Relaxed structures: Cs5AuBr4

In Cs5AuBr4, every Br atom was replaced by Cl or I. Each began in the structure of Cs5AuBr4, and the atoms and the lattice relaxed within its symmetry.

Cs5AuBr4 (I4/mmm), relaxed in r2SCAN:
{"group": "I4/mmm", "cell": {"a": 5.168, "c": 36.549}, "sites": [["Au", "2b", 0, 0, 0.5], ["Br", "4e", 0, 0, 0.0998], ["Br", "4e", 0, 0, 0.3001], ["Cs", "2a", 0, 0, 0], ["Cs", "4e", 0, 0, 0.1999], ["Cs", "4e", 0, 0, 0.4001]]}

Cs5AuBr4 (I4/mmm), relaxed in r2SCAN+D3(BJ)-ATM:
{"group": "I4/mmm", "cell": {"a": 5.13, "c": 36.278}, "sites": [["Au", "2b", 0, 0, 0.5], ["Br", "4e", 0, 0, 0.0998], ["Br", "4e", 0, 0, 0.3001], ["Cs", "2a", 0, 0, 0], ["Cs", "4e", 0, 0, 0.1999], ["Cs", "4e", 0, 0, 0.4003]]}

Cs5AuCl4 (I4/mmm), relaxed in PBEsol:
{"group": "I4/mmm", "cell": {"a": 4.904, "c": 34.691}, "sites": [["Au", "2b", 0, 0, 0.5], ["Cl", "4e", 0, 0, 0.1006], ["Cl", "4e", 0, 0, 0.2993], ["Cs", "2a", 0, 0, 0], ["Cs", "4e", 0, 0, 0.2001], ["Cs", "4e", 0, 0, 0.3982]]}

Cs5AuI4 (I4/mmm), relaxed in PBEsol:
{"group": "I4/mmm", "cell": {"a": 5.352, "c": 37.699}, "sites": [["Au", "2b", 0, 0, 0.5], ["Cs", "2a", 0, 0, 0], ["Cs", "4e", 0, 0, 0.2001], ["Cs", "4e", 0, 0, 0.4038], ["I", "4e", 0, 0, 0.0993], ["I", "4e", 0, 0, 0.3017]]}

Cs5AuI4 (I4/mmm), relaxed in r2SCAN+D3(BJ)-ATM:
{"group": "I4/mmm", "cell": {"a": 5.411, "c": 38.13}, "sites": [["Au", "2b", 0, 0, 0.5], ["Cs", "2a", 0, 0, 0], ["Cs", "4e", 0, 0, 0.2001], ["Cs", "4e", 0, 0, 0.4038], ["I", "4e", 0, 0, 0.0994], ["I", "4e", 0, 0, 0.3017]]}

Cs5AuCl4 (I4/mmm), held on the lattice of Cs5AuBr4, relaxed in r2SCAN:
{"group": "I4/mmm", "cell": {"a": 5.168, "c": 36.557}, "sites": [["Au", "2b", 0, 0, 0.5], ["Cl", "4e", 0, 0, 0.1016], ["Cl", "4e", 0, 0, 0.2991], ["Cs", "2a", 0, 0, 0], ["Cs", "4e", 0, 0, 0.2005], ["Cs", "4e", 0, 0, 0.3971]]}

Cs5AuCl4 (I4/mmm), held on the lattice of Cs5AuBr4, relaxed in PBEsol:
{"group": "I4/mmm", "cell": {"a": 5.077, "c": 35.903}, "sites": [["Au", "2b", 0, 0, 0.5], ["Cl", "4e", 0, 0, 0.1016], ["Cl", "4e", 0, 0, 0.2992], ["Cs", "2a", 0, 0, 0], ["Cs", "4e", 0, 0, 0.2004], ["Cs", "4e", 0, 0, 0.3973]]}
